Crystal record: Na2LiY3S6 (C2/m)

This crystal was built from NaYS2 (R-3m) by replacing 33.3% of the Na by Li in an ordered pattern.

How was it computed?
We optimised the atoms and lattice with plane-wave PBEsol in VASP, keeping the symmetry. We then ran the hybrid B3LYP (VASP) on the result.

Computing times, on virtual CPUs of a shared Intel Xeon server
Method | k-points | One run
PBEsol (VASP) | 5×5×4 | 3.5 min on 2 CPUs
mBJ (VASP) | 5×5×4 | 7.5 min on 2 CPUs
B3LYP (VASP) | 3×3×2 | 12 min on 4 CPUs
One run is the wall time to compute the 12-atom cell from scratch, at fixed geometry with those k-points, plus any analysis of its bands, orbitals and charges, which differs between methods.

The B3LYP k-mesh misses a band edge, which was reached by a step of 0.33 eV along the PBEsol bands. The formation energy's elemental references include the S8 molecule. The thermal expansion is from quasi-harmonic theory to first order, for the perfect crystal. Against 85 measured crystals, PBEsol's mean coefficient was typically 8% off in insulators and 12% in metals, mostly too low, and one time in ten a quarter off or more. The phonons were computed in supercells, with k-meshes of their own. The learned potential's expansion is only a rough guide: typically 10% off PBEsol's, and at times a third or more.

Where are the atoms?
data_Na2LiY3S6
_symmetry_space_group_name_H-M 'C2/m'
_symmetry_Int_Tables_number 12
_cell_length_a 6.784
_cell_length_b 11.749
_cell_length_c 6.81
_cell_angle_alpha 90
_cell_angle_beta 109.39
_cell_angle_gamma 90
loop_
_atom_site_label
_atom_site_fract_x
_atom_site_fract_y
_atom_site_fract_z
Li1 0 0 0
Na1 0 0.3336 0
S1 0.2399 0 0.7351
S2 0.2526 0.1642 0.265
Y1 0 0.5 0.5
Y2 0 0.1671 0.5

What does the calculation predict?
Method | Band gap (eV) | Formation energy (eV/atom) | Volume per atom (Å³) | Mean linear thermal expansion coefficient at 300 K (10⁻⁶/K)
PBEsol | 2.08 | −1.889 | 21.33 | 21.4
B3LYP | 3.62 | n/a | n/a | n/a

In PBEsol the gap is indirect; the valence edge is mainly S p; the conduction edge is mainly Y d. The machine-learned potential PET-OMAD-S disagrees on the mean linear thermal expansion coefficient at 300 K, giving 14.6 × 10⁻⁶/K.

What is known of its stability?
At 0 K, PBEsol finds no imaginary vibration at the zone centre. Its PBEsol energy of mixing from NaYS2 and LiYS2 in the R-3m structure is +10 meV/atom.